Relaxed structures: SiO2

In SiO2, one Si atom in 8 (site 1 of 4) was replaced by B or Ga. All runs used one cell of 24 atoms, in which the atoms and the lattice relaxed.

B substituting for Si (site 1 of 4) in SiO2 (P1), 1 in 8, spin-polarized, relaxed in PBE:
24
Lattice="3.0756 -3.2768 -6.0035 -3.2977 3.4903 -6.0865 3.269 6.7556 -0.1637" pbc="T T T"
Si 2.188 6.563 -10.691
O 3.405 5.961 -9.769
B -1.233 2.377 -9.239
O 0.426 4.748 -8.289
O -0.197 2.133 -8.191
O 2.333 2.845 -8.136
Si 0.861 3.304 -7.66
O 6.08 3.289 -6.127
O 0.894 3.4 -6.059
O -0.616 1.748 -4.683
O 4.275 1.961 -4.707
Si 0.525 2.903 -4.568
O 0.826 6.646 -4.212
O 2.58 -0.125 -4.125
O 4.92 4.436 -3.957
O 1.844 2.402 -3.774
Si 1.478 8.095 -3.795
Si 3.106 1.385 -3.725
O -0.082 4.165 -3.741
Si 0.443 5.531 -3.067
O 1.002 -0.481 -2.307
O 2.183 7.888 -2.312
O 1.769 5.284 -2.135
Si 2.82 6.479 -1.728

Ga substituting for Si (site 1 of 4) in SiO2 (P1), 1 in 8, spin-polarized, relaxed in PBE:
24
Lattice="3.0443 -3.5435 -6.1715 -3.4161 3.3982 -6.1262 3.4708 7.0768 0.0797" pbc="T T T"
Si 2.031 6.39 -10.623
O 3.422 5.974 -9.866
Ga -1.467 1.99 -9.175
O 2.338 2.723 -8.526
O 0.292 4.406 -8.299
O 5.214 4.758 -8.248
O -0.041 1.747 -7.994
Si 0.958 3.018 -7.719
O 1.238 3.184 -6.128
O 5.83 3.475 -6.006
O 4.405 1.74 -4.629
O -0.593 2.05 -4.579
Si 0.741 2.996 -4.587
O 2.593 -0.181 -4.298
O 1.158 7.02 -4.14
O 0.401 4.452 -3.941
Si 3.152 1.241 -3.709
O 1.944 2.336 -3.711
O 4.719 4.18 -3.687
Si 1.648 8.511 -3.627
Si 0.659 5.819 -3.119
O 0.822 -0.376 -2.018
O 1.817 5.66 -1.968
Si 2.766 6.898 -1.443
